Ca4Cu4SbAs3 (I4mm)

Ca4Cu4SbAs3 was built from CaCuAs (P4/nmm) by replacing 25% of the As by Sb in an ordered pattern.

We optimised the atoms and lattice with plane-wave r2SCAN, keeping the symmetry. For comparison we relaxed it with PBEsol and the machine-learned potential SevenNet-l3i5.

Computing times, on virtual CPUs of a shared AMD EPYC server
Method | k-points | One run
r2SCAN | 6×6×6 | 2.2 min on 1 CPU
PBEsol | 6×6×6 | 67 s on 1 CPU
r2SCAN+SOC | 6×6×6 | 2.6 min on 2 CPUs
HSE06 | 6×6×6 | 78 s on 12 CPUs
SevenNet-l3i5 | n/a | under 1 s on 1 CPU
One run is the wall time to compute the 12-atom cell from scratch, at fixed geometry with those k-points, plus any analysis of its bands, orbitals and charges, which differs between methods.

The density of states is a broadened average over interpolated bands, and can be 20% or more from the value at the Fermi level itself.

The crystal is tetragonal, I4mm (No. 107), with a = 5.994 Å, c = 13.570 Å. Its sites are Ca 2a (0, 0, 0.9131), 2a (0, 0, 0.3992), 4b (0, 1/2, 0.0905); Cu 8c (0.275, 0.275, 0.2521); Sb 2a (0, 0, 0.1470); As 2a (0, 0, 0.6288), 4b (0, 1/2, 0.3613).

Formation energy (eV/atom): r2SCAN gives −0.815, PBEsol gives −0.723, SevenNet-l3i5 gives −0.715
Volume per atom (Å³): r2SCAN gives 20.31, PBEsol gives 19.70, SevenNet-l3i5 gives 20.57
Bulk modulus (GPa): PBEsol gives 66, SevenNet-l3i5 gives 50
Density of states within 0.4 eV of E_F (states/eV per atom): r2SCAN gives 0.08, PBEsol gives 0.14
Shear modulus (GPa): PBEsol gives 40, SevenNet-l3i5 gives 22
Debye temperature from elasticity (K): PBEsol gives 334, SevenNet-l3i5 gives 255

It has no band gap in r2SCAN.

At 0 K, r2SCAN finds no imaginary vibration at the zone centre. Its r2SCAN energy of mixing from CaCuAs and CaCuSb in the P4/nmm structure is +12 meV/atom.